Relaxed structures: YAlGeO5

In YAlGeO5, one Ge atom in 4 was replaced by Si or Bi. All runs used one cell of 32 atoms, in which the atoms and the lattice relaxed.

YAlGeO5 (Pbam), relaxed in r2SCAN+D3(BJ)-ATM:
{"group": "Pbam", "cell": {"a": 7.223, "b": 8.322, "c": 5.602}, "sites": [["Al", "4e", 0, 0, 0.2496], ["Ge", "4h", 0.1193, 0.6443, 0.5], ["O", "4f", 0, 0.5, 0.2859], ["O", "4g", 0.1618, 0.0535, 0], ["O", "4h", 0.1541, 0.0694, 0.5], ["O", "8i", 0.106, 0.7876, 0.2544], ["Y", "4g", 0.1422, 0.3262, 0]]}

YAlGeO5 (Pbam), relaxed in r2SCANh:
{"group": "Pbam", "cell": {"a": 7.226, "b": 8.314, "c": 5.594}, "sites": [["Al", "4e", 0, 0, 0.2498], ["Ge", "4h", 0.1193, 0.6439, 0.5], ["O", "4f", 0, 0.5, 0.2865], ["O", "4g", 0.1613, 0.0534, 0], ["O", "4h", 0.1545, 0.0691, 0.5], ["O", "8i", 0.1056, 0.7873, 0.255], ["Y", "4g", 0.1429, 0.3262, 0]]}

YAlGeO5 (Pbam), relaxed in HSE06:
{"group": "Pbam", "cell": {"a": 7.248, "b": 8.316, "c": 5.599}, "sites": [["Al", "4e", 0, 0, 0.2496], ["Ge", "4h", 0.1195, 0.6437, 0.5], ["O", "4f", 0, 0.5, 0.2864], ["O", "4g", 0.1611, 0.0535, 0], ["O", "4h", 0.1543, 0.0692, 0.5], ["O", "8i", 0.1054, 0.787, 0.2545], ["Y", "4g", 0.144, 0.326, 0]]}

Si substituting for Ge in YAlGeO5 (Pbam), 1 in 4, relaxed in r2SCAN:
32
Lattice="0 0 5.5836 7.2039 0.0013 0 0.0015 8.3024 0" pbc="T T T"
O 1.171 0.414 0
Y 4.634 1.449 0
Y 1.019 2.712 0
O 4.769 3.714 0
O 2.427 4.591 0
Y 6.193 5.583 0
Y 2.56 6.845 0
O 6.055 7.84 0
O 6.459 1.782 1.416
O 2.832 2.395 1.422
Al 3.584 4.16 1.4
O 4.351 5.914 1.421
Al 0.011 8.281 1.402
O 0.771 6.484 1.503
O 3.602 0.006 1.591
O 0.043 4.197 1.635
O 1.113 0.57 2.792
Ge 2.745 1.199 2.792
Ge 6.36 2.978 2.792
O 4.709 3.587 2.792
O 2.415 4.753 2.792
Si 0.868 5.331 2.792
Ge 4.453 7.107 2.792
O 6.081 7.749 2.792
O 0.043 4.197 3.949
O 3.602 0.006 3.993
O 0.771 6.484 4.081
O 6.459 1.782 4.168
O 2.832 2.395 4.162
Al 3.584 4.16 4.184
O 4.351 5.914 4.163
Al 0.011 8.281 4.181

Si substituting for Ge in YAlGeO5 (Pbam), 1 in 4, relaxed in PBEsol:
32
Lattice="0 0 5.5858 7.1924 0.0018 0 0.002 8.2936 0" pbc="T T T"
O 1.18 0.416 0
Y 4.623 1.448 0
Y 1.014 2.708 0
O 4.772 3.708 0
O 2.411 4.589 0
Y 6.187 5.578 0
Y 2.559 6.837 0
O 6.035 7.829 0
O 6.446 1.779 1.401
O 2.825 2.393 1.407
Al 3.579 4.156 1.396
O 4.348 5.907 1.407
Al 0.012 8.272 1.398
O 0.774 6.479 1.493
O 3.596 0.005 1.583
O 0.045 4.193 1.629
O 1.102 0.578 2.793
Ge 2.741 1.203 2.793
Ge 6.351 2.97 2.793
O 4.693 3.575 2.793
O 2.42 4.752 2.793
Si 0.866 5.327 2.793
Ge 4.446 7.095 2.793
O 6.079 7.738 2.793
O 3.596 0.005 4.003
O 0.045 4.193 3.957
O 0.774 6.479 4.093
O 6.446 1.779 4.185
O 2.825 2.393 4.178
Al 3.579 4.156 4.19
O 4.348 5.907 4.179
Al 0.012 8.272 4.188

Si substituting for Ge in YAlGeO5 (Pbam), 1 in 4, relaxed in r2SCAN+D3(BJ)-ATM:
32
Lattice="0 0 5.5746 7.1848 0.0015 0 0.0018 8.2887 0" pbc="T T T"
O 1.17 0.414 0
Y 4.619 1.446 0
Y 1.014 2.708 0
O 4.759 3.707 0
O 2.418 4.584 0
Y 6.18 5.573 0
Y 2.557 6.834 0
O 6.036 7.827 0
O 6.441 1.778 1.412
O 2.824 2.393 1.419
Al 3.575 4.153 1.397
O 4.341 5.903 1.417
Al 0.011 8.267 1.4
O 0.77 6.475 1.5
O 3.592 0.005 1.588
O 0.043 4.19 1.632
O 1.109 0.57 2.787
Ge 2.738 1.199 2.787
Ge 6.344 2.972 2.787
O 4.696 3.579 2.787
O 2.411 4.746 2.787
Si 0.865 5.323 2.787
Ge 4.441 7.094 2.787
O 6.066 7.736 2.787
O 0.043 4.19 3.943
O 3.592 0.005 3.987
O 0.77 6.475 4.075
O 6.441 1.778 4.162
O 2.824 2.393 4.156
Al 3.575 4.153 4.178
O 4.341 5.903 4.157
Al 0.011 8.267 4.175

Si substituting for Ge in YAlGeO5 (Pbam), 1 in 4, relaxed in r2SCANh:
32
Lattice="0 0 5.5671 7.1879 0.0011 0 0.0012 8.2815 0" pbc="T T T"
O 1.168 0.413 0
Y 4.625 1.444 0
Y 1.019 2.705 0
O 4.758 3.704 0
O 2.422 4.579 0
Y 6.177 5.568 0
Y 2.554 6.828 0
O 6.041 7.822 0
O 6.446 1.779 1.414
O 2.828 2.388 1.42
Al 3.576 4.15 1.396
O 4.34 5.9 1.419
Al 0.01 8.26 1.399
O 0.767 6.467 1.499
O 3.594 0.005 1.589
O 0.042 4.185 1.632
O 1.113 0.567 2.784
Ge 2.739 1.195 2.784
Ge 6.346 2.972 2.784
O 4.701 3.578 2.784
O 2.408 4.74 2.784
Si 0.864 5.316 2.784
Ge 4.443 7.09 2.784
O 6.065 7.73 2.784
O 0.042 4.185 3.936
O 3.594 0.005 3.979
O 2.828 2.388 4.147
O 4.34 5.9 4.148
O 0.767 6.467 4.068
O 6.446 1.779 4.153
Al 3.576 4.15 4.171
Al 0.01 8.26 4.168

Si substituting for Ge in YAlGeO5 (Pbam), 1 in 4, relaxed in HSE06:
32
Lattice="0 0 5.5713 7.2088 0.0005 0 0.0006 8.2836 0" pbc="T T T"
O 1.17 0.412 0
Y 4.646 1.446 0
Y 1.03 2.704 0
O 4.769 3.705 0
O 2.43 4.58 0
Y 6.187 5.57 0
Y 2.553 6.827 0
O 6.06 7.821 0
O 6.467 1.782 1.412
O 2.838 2.386 1.418
Al 3.586 4.15 1.396
O 4.35 5.903 1.418
Al 0.01 8.262 1.399
O 0.768 6.467 1.499
O 3.605 0.005 1.589
O 0.041 4.187 1.632
O 1.115 0.569 2.786
Ge 2.746 1.193 2.786
Ge 6.363 2.974 2.786
O 4.712 3.578 2.786
O 2.414 4.741 2.786
Si 0.866 5.316 2.786
Ge 4.456 7.093 2.786
O 6.084 7.732 2.786
O 0.041 4.187 3.939
O 3.605 0.005 3.983
O 0.768 6.467 4.073
O 6.467 1.782 4.159
O 2.838 2.386 4.153
Al 3.586 4.15 4.175
O 4.35 5.903 4.154
Al 0.01 8.262 4.172

Bi substituting for Ge in YAlGeO5 (Pbam), 1 in 4, spin-polarized, relaxed in r2SCAN:
32
Lattice="0 0 5.7212 7.3162 -0.0029 0 -0.0033 8.4659 0" pbc="T T T"
O 1.145 0.583 0
Y 4.691 1.467 0
Y 1.071 2.771 0
O 4.825 3.772 0
O 2.515 4.701 0
Y 6.23 5.726 0
Y 2.685 7.037 0
O 6.081 8.061 0
O 0.764 6.822 1.193
Al 7.294 0.054 1.391
Al 3.707 4.205 1.423
O 6.458 1.732 1.49
O 2.914 2.41 1.464
O 7.223 4.079 1.541
O 4.463 6.039 1.466
O 3.655 8.448 1.66
O 1.125 0.584 2.861
Ge 2.783 1.214 2.861
Ge 6.408 2.934 2.861
O 4.812 3.639 2.861
O 2.681 4.735 2.861
Bi 0.83 5.55 2.861
Ge 4.559 7.247 2.861
O 6.24 7.801 2.861
O 3.655 8.448 4.061
O 6.458 1.732 4.231
O 7.223 4.079 4.18
Al 7.294 0.054 4.33
O 2.914 2.41 4.257
Al 3.707 4.205 4.299
O 4.463 6.039 4.256
O 0.764 6.822 4.528

Bi substituting for Ge in YAlGeO5 (Pbam), 1 in 4, spin-polarized, relaxed in PBEsol:
32
Lattice="0 0 5.7272 7.3015 -0.0031 0 -0.0035 8.4463 0" pbc="T T T"
O 1.157 0.584 0
Y 4.678 1.466 0
Y 1.065 2.767 0
O 4.826 3.757 0
O 2.501 4.694 0
Y 6.222 5.71 0
Y 2.687 7.018 0
O 6.058 8.039 0
O 0.767 6.8 1.175
Al 7.282 0.052 1.388
Al 3.697 4.197 1.42
O 6.442 1.729 1.478
O 2.901 2.407 1.452
O 7.207 4.075 1.532
O 4.458 6.023 1.452
O 3.649 8.429 1.654
O 1.114 0.58 2.864
Ge 2.777 1.216 2.864
Ge 6.396 2.927 2.864
O 4.791 3.626 2.864
O 2.679 4.738 2.864
Bi 0.82 5.549 2.864
Ge 4.55 7.224 2.864
O 6.243 7.767 2.864
O 3.649 8.429 4.073
O 6.442 1.729 4.249
O 7.207 4.075 4.195
Al 7.282 0.052 4.34
O 2.901 2.407 4.275
Al 3.697 4.197 4.307
O 4.458 6.023 4.275
O 0.767 6.8 4.552

Bi substituting for Ge in YAlGeO5 (Pbam), 1 in 4, spin-polarized, relaxed in r2SCAN+D3(BJ)-ATM:
32
Lattice="0 0 5.7135 7.2835 0.0096 0 0.0112 8.4573 0" pbc="T T T"
O 1.145 0.576 0
Y 4.664 1.473 0
Y 1.069 2.762 0
O 4.813 3.78 0
O 2.503 4.704 0
Y 6.218 5.728 0
Y 2.691 7.035 0
O 6.074 8.048 0
O 0.803 6.833 1.223
Al 7.263 0.065 1.393
Al 3.694 4.213 1.42
O 6.414 1.73 1.487
O 2.906 2.42 1.463
O 7.198 4.062 1.533
O 4.461 6.04 1.463
O 3.654 8.449 1.657
O 1.113 0.616 2.857
Ge 2.775 1.224 2.857
Ge 6.379 2.928 2.857
O 4.793 3.651 2.857
O 2.671 4.76 2.857
Bi 0.81 5.535 2.857
Ge 4.55 7.248 2.857
O 6.228 7.801 2.857
O 3.654 8.449 4.056
O 6.414 1.73 4.227
O 7.198 4.062 4.18
Al 7.263 0.065 4.32
O 2.906 2.42 4.251
Al 3.694 4.213 4.293
O 4.461 6.04 4.251
O 0.803 6.833 4.491
